Relaxed structures: SiC

In SiC, one Si atom in 16 (site 1 of 2) was replaced by Li or Ag. All runs used one cell of 32 atoms, in which the atoms and the lattice relaxed.

Li substituting for Si (site 1 of 2) in SiC (P63mc), 1 in 16, spin-polarized, relaxed in r2SCAN (VASP):
{"group": "P3m1", "cell": {"a": 6.172, "c": 10.154}, "sites": [["C", "1a", 0, 0, 0.2044], ["C", "1a", 0, 0, 0.6897], ["C", "1b", "1/3", "2/3", 0.9373], ["C", "1c", "2/3", "1/3", 0.4377], ["C", "3d", 0.0008, 0.5004, 0.1888], ["C", "3d", 0.0014, 0.5007, 0.6847], ["C", "3d", 0.1673, 0.3345, 0.4394], ["C", "3d", 0.3722, 0.1861, 0.9306], ["Li", "1a", 0, 0, 0.0008], ["Si", "1a", 0, 0, 0.4992], ["Si", "1b", "1/3", "2/3", 0.7483], ["Si", "1c", "2/3", "1/3", 0.2503], ["Si", "3d", 0.0009, 0.5005, 0.4991], ["Si", "3d", 0.0044, 0.5022, 0.0038], ["Si", "3d", 0.1658, 0.3315, 0.2511], ["Si", "3d", 0.3377, 0.1689, 0.7479]]}

Li substituting for Si (site 1 of 2) in SiC (P63mc), 1 in 16, spin-polarized, relaxed in PBEsol (VASP):
{"group": "P3m1", "cell": {"a": 6.176, "c": 10.16}, "sites": [["C", "1a", 0, 0, 0.2035], ["C", "1a", 0, 0, 0.6893], ["C", "1b", "1/3", "2/3", 0.9372], ["C", "1c", "2/3", "1/3", 0.4379], ["C", "3d", 0.0008, 0.5004, 0.1892], ["C", "3d", 0.0016, 0.5008, 0.6847], ["C", "3d", 0.1673, 0.3346, 0.4392], ["C", "3d", 0.3727, 0.1864, 0.9306], ["Li", "1a", 0, 0, 0.0007], ["Si", "1a", 0, 0, 0.4989], ["Si", "1b", "1/3", "2/3", 0.7483], ["Si", "1c", "2/3", "1/3", 0.2505], ["Si", "3d", 0.001, 0.5005, 0.499], ["Si", "3d", 0.0046, 0.5023, 0.0042], ["Si", "3d", 0.1657, 0.3314, 0.251], ["Si", "3d", 0.3376, 0.1688, 0.7478]]}

Ag substituting for Si (site 1 of 2) in SiC (P63mc), 1 in 16, spin-polarized, relaxed in r2SCAN (VASP):
{"group": "P3m1", "cell": {"a": 6.193, "c": 10.206}, "sites": [["Ag", "1a", 0, 0, 0.0057], ["C", "1a", 0, 0, 0.2146], ["C", "1a", 0, 0, 0.688], ["C", "1b", "1/3", "2/3", 0.9364], ["C", "1c", "2/3", "1/3", 0.4375], ["C", "3d", 0.0005, 0.5002, 0.1878], ["C", "3d", 0.0013, 0.5006, 0.6841], ["C", "3d", 0.168, 0.336, 0.4399], ["C", "3d", 0.3708, 0.1854, 0.929], ["Si", "1a", 0, 0, 0.499], ["Si", "1b", "1/3", "2/3", 0.7477], ["Si", "1c", "2/3", "1/3", 0.2501], ["Si", "3d", 0.0009, 0.5005, 0.4997], ["Si", "3d", 0.0031, 0.5016, 0.0014], ["Si", "3d", 0.1679, 0.3358, 0.2534], ["Si", "3d", 0.3379, 0.1689, 0.7463]]}

Ag substituting for Si (site 1 of 2) in SiC (P63mc), 1 in 16, spin-polarized, relaxed in PBEsol (VASP):
{"group": "P3m1", "cell": {"a": 6.189, "c": 10.218}, "sites": [["Ag", "1a", 0, 0, 0.0066], ["C", "1a", 0, 0, 0.2128], ["C", "1a", 0, 0, 0.6876], ["C", "1b", "1/3", "2/3", 0.9364], ["C", "1c", "2/3", "1/3", 0.4375], ["C", "3d", 0.0005, 0.5002, 0.1881], ["C", "3d", 0.0015, 0.5008, 0.684], ["C", "3d", 0.168, 0.3359, 0.4397], ["C", "3d", 0.3698, 0.1849, 0.929], ["Si", "1a", 0, 0, 0.4985], ["Si", "1b", "1/3", "2/3", 0.7478], ["Si", "1c", "2/3", "1/3", 0.2504], ["Si", "3d", 0.001, 0.5005, 0.4996], ["Si", "3d", 0.0038, 0.5019, 0.0023], ["Si", "3d", 0.1677, 0.3354, 0.2534], ["Si", "3d", 0.338, 0.169, 0.7461]]}
